Relaxed structures: CsLi2H3O3

In CsLi2H3O3, one Cs atom in 4 was replaced by K or Rb. All runs used one cell of 36 atoms, in which the atoms and the lattice relaxed.

K substituting for Cs in CsLi2H3O3 (P21/m), 1 in 4, relaxed in HSE06:
36
Lattice="4.5608 0 6.1009 1.7882 -5.2644 -5.9907 1.7882 5.2644 -5.9907" pbc="T T T"
H 3.71 1.271 -9.042
O 4.325 1.273 -8.299
O 2.735 -1.316 -7.122
Li 4.089 -2.643 -6.872
Li 4.089 0.011 -6.872
Li 4.058 2.598 -6.851
O 5.611 -1.316 -6.525
O 4.344 1.303 -5.367
H 1.75 -3.968 -5.243
H 1.75 1.336 -5.243
Li 5.881 -0.021 -5.011
O 7.222 1.336 -4.754
H 3.81 -3.976 -4.571
H 3.81 1.344 -4.571
Cs 2.629 -1.316 -3.908
K 2.642 3.948 -3.829
O 5.669 -1.316 -3.615
H 1.922 1.361 -3.051
H 6.288 -1.316 -2.876
O 2.537 1.36 -2.308
Cs 5.539 -3.941 -1.967
Cs 5.539 1.309 -1.967
H 4.317 3.948 -1.355
H 4.352 -1.316 -1.339
O 0.921 -1.316 -0.899
Li 2.27 0.034 -0.86
H 6.413 -1.316 -0.652
O 3.804 -1.316 -0.553
H 6.353 3.948 -0.516
O 2.555 1.33 0.624
Li 4.034 -2.617 0.96
Li 4.034 -0.015 0.96
Li 4.093 2.653 0.979
O 5.433 1.296 1.237
O 3.657 -1.316 2.353
H 4.288 -1.316 3.076

K substituting for Cs in CsLi2H3O3 (P21/m), 1 in 4, relaxed in PBEsol:
36
Lattice="4.5353 0 5.9369 1.6039 -5.2807 -5.6999 1.6039 5.2807 -5.6999" pbc="T T T"
H 3.377 1.273 -8.684
O 4.045 1.27 -7.955
O 2.459 -1.32 -6.819
Li 3.8 -2.66 -6.514
Li 3.8 0.02 -6.514
Li 3.772 2.602 -6.499
O 5.328 -1.32 -6.169
H 1.691 -3.985 -4.974
H 1.691 1.344 -4.974
O 4.027 1.322 -4.998
Li 5.581 -0.028 -4.656
O 6.93 1.323 -4.365
H 3.558 -3.987 -4.135
H 3.558 1.347 -4.135
Cs 2.436 -1.32 -3.719
K 2.458 3.961 -3.653
O 5.361 -1.32 -3.251
H 1.773 1.368 -2.984
H 6.029 -1.32 -2.523
O 2.441 1.371 -2.255
Cs 5.317 -3.957 -1.732
Cs 5.317 1.317 -1.732
H 4.206 -1.32 -1.343
H 4.159 3.961 -1.35
O 0.818 -1.32 -0.921
Li 2.168 0.038 -0.799
O 3.721 -1.32 -0.49
H 6.087 -1.32 -0.527
H 6.023 3.961 -0.404
O 2.423 1.318 0.702
Li 3.935 -2.621 1.03
Li 3.935 -0.019 1.03
Li 3.977 2.669 1.044
O 5.326 1.318 1.335
O 3.594 -1.32 2.437
H 4.255 -1.32 3.162

K substituting for Cs in CsLi2H3O3 (P21/m), 1 in 4, relaxed in r2SCAN:
36
Lattice="4.5552 0 6.0518 1.6985 -5.2654 -5.8771 1.6985 5.2654 -5.8771" pbc="T T T"
H 3.562 1.263 -8.889
O 4.181 1.264 -8.144
O 2.597 -1.316 -6.984
Li 3.946 -2.643 -6.716
Li 3.946 0.011 -6.716
Li 3.918 2.597 -6.699
O 5.47 -1.316 -6.382
O 4.202 1.307 -5.211
H 1.727 -3.967 -5.137
H 1.727 1.334 -5.137
Li 5.748 -0.022 -4.872
O 7.09 1.33 -4.601
H 3.708 -3.986 -4.384
H 3.708 1.353 -4.384
Cs 2.531 -1.316 -3.828
K 2.518 3.949 -3.768
O 5.552 -1.316 -3.48
H 1.864 1.369 -3.012
H 6.167 -1.316 -2.732
O 2.483 1.369 -2.267
Cs 5.446 -3.947 -1.862
Cs 5.446 1.314 -1.862
H 4.216 3.949 -1.359
H 4.276 -1.316 -1.346
O 0.872 -1.316 -0.877
Li 2.22 0.036 -0.822
H 6.255 -1.316 -0.59
O 3.763 -1.316 -0.531
H 6.199 3.949 -0.453
O 2.504 1.325 0.667
Li 3.994 -2.618 0.986
Li 3.994 -0.015 0.986
Li 4.049 2.655 1.005
O 5.392 1.303 1.276
O 3.621 -1.316 2.372
H 4.248 -1.316 3.104

Rb substituting for Cs in CsLi2H3O3 (P21/m), 1 in 4, relaxed in HSE06:
36
Lattice="4.5321 0 6.1388 1.8471 -5.2686 -6.0802 1.8471 5.2686 -6.0802" pbc="T T T"
H 3.805 1.291 -9.156
O 4.405 1.293 -8.401
O 2.792 -1.317 -7.214
Li 4.157 -2.648 -6.984
Li 4.157 0.014 -6.984
Li 4.142 2.608 -6.975
O 5.673 -1.317 -6.634
O 4.413 1.312 -5.478
H 1.792 -3.961 -5.339
H 1.792 1.327 -5.339
Li 5.94 -0.02 -5.124
O 7.3 1.321 -4.885
H 3.868 -3.971 -4.691
H 3.868 1.336 -4.691
Cs 2.666 -1.317 -3.97
Rb 2.647 3.951 -3.933
O 5.711 -1.317 -3.724
H 1.958 1.343 -3.075
H 6.308 -1.317 -2.968
O 2.558 1.342 -2.321
Cs 5.578 -3.949 -2.048
Cs 5.578 1.315 -2.048
H 4.351 3.951 -1.354
H 4.376 -1.317 -1.343
O 0.933 -1.317 -1.022
Li 2.295 0.027 -0.895
H 6.449 -1.317 -0.691
O 3.821 -1.317 -0.563
H 6.418 3.951 -0.625
O 2.566 1.322 0.602
Li 4.062 -2.619 0.948
Li 4.062 -0.015 0.948
Li 4.093 2.654 0.957
O 5.453 1.313 1.196
O 3.738 -1.317 2.345
H 4.349 -1.317 3.088

Rb substituting for Cs in CsLi2H3O3 (P21/m), 1 in 4, relaxed in PBEsol:
36
Lattice="4.5237 0 5.9576 1.6455 -5.2919 -5.7547 1.6455 5.2919 -5.7547" pbc="T T T"
H 3.445 1.295 -8.754
O 4.098 1.295 -8.014
O 2.496 -1.323 -6.868
Li 3.848 -2.668 -6.585
Li 3.848 0.022 -6.585
Li 3.833 2.613 -6.578
O 5.379 -1.323 -6.243
O 4.082 1.327 -5.067
H 1.718 -3.982 -5.026
H 1.718 1.336 -5.026
Li 5.63 -0.027 -4.727
O 6.988 1.319 -4.447
H 3.605 -3.985 -4.211
H 3.605 1.339 -4.211
Cs 2.471 -1.323 -3.759
Rb 2.468 3.969 -3.731
O 5.401 -1.323 -3.319
H 1.799 1.351 -3
H 6.049 -1.323 -2.575
O 2.452 1.351 -2.259
Cs 5.349 -3.967 -1.785
Cs 5.349 1.321 -1.785
H 4.194 3.969 -1.353
H 4.223 -1.323 -1.343
O 0.83 -1.323 -1.012
Li 2.187 0.033 -0.823
O 3.733 -1.323 -0.495
H 6.118 -1.323 -0.545
H 6.081 3.969 -0.484
O 2.437 1.319 0.688
Li 3.963 -2.625 1.024
Li 3.963 -0.021 1.024
Li 3.985 2.673 1.027
O 5.343 1.327 1.307
O 3.662 -1.323 2.435
H 4.311 -1.323 3.173

Rb substituting for Cs in CsLi2H3O3 (P21/m), 1 in 4, relaxed in r2SCAN:
36
Lattice="4.5405 0 6.076 1.748 -5.275 -5.9423 1.748 5.275 -5.9423" pbc="T T T"
H 3.641 1.287 -8.969
O 4.248 1.289 -8.216
O 2.647 -1.319 -7.048
Li 4.005 -2.652 -6.799
Li 4.005 0.015 -6.799
Li 3.991 2.609 -6.792
O 5.527 -1.319 -6.467
O 4.265 1.317 -5.291
H 1.759 -3.969 -5.202
H 1.759 1.331 -5.202
Li 5.801 -0.021 -4.957
O 7.159 1.318 -4.703
H 3.759 -3.98 -4.472
H 3.759 1.342 -4.472
Cs 2.567 -1.319 -3.877
Rb 2.546 3.956 -3.849
O 5.584 -1.319 -3.561
H 1.893 1.35 -3.027
H 6.187 -1.319 -2.804
O 2.5 1.348 -2.273
Cs 5.484 -3.955 -1.924
Cs 5.484 1.318 -1.924
H 4.259 3.956 -1.359
H 4.296 -1.319 -1.348
O 0.886 -1.319 -0.988
Li 2.243 0.029 -0.85
H 6.295 -1.319 -0.62
O 3.779 -1.319 -0.536
H 6.264 3.956 -0.549
O 2.517 1.32 0.652
Li 4.026 -2.622 0.978
Li 4.026 -0.016 0.978
Li 4.053 2.659 0.986
O 5.411 1.319 1.239
O 3.71 -1.319 2.372
H 4.322 -1.319 3.118
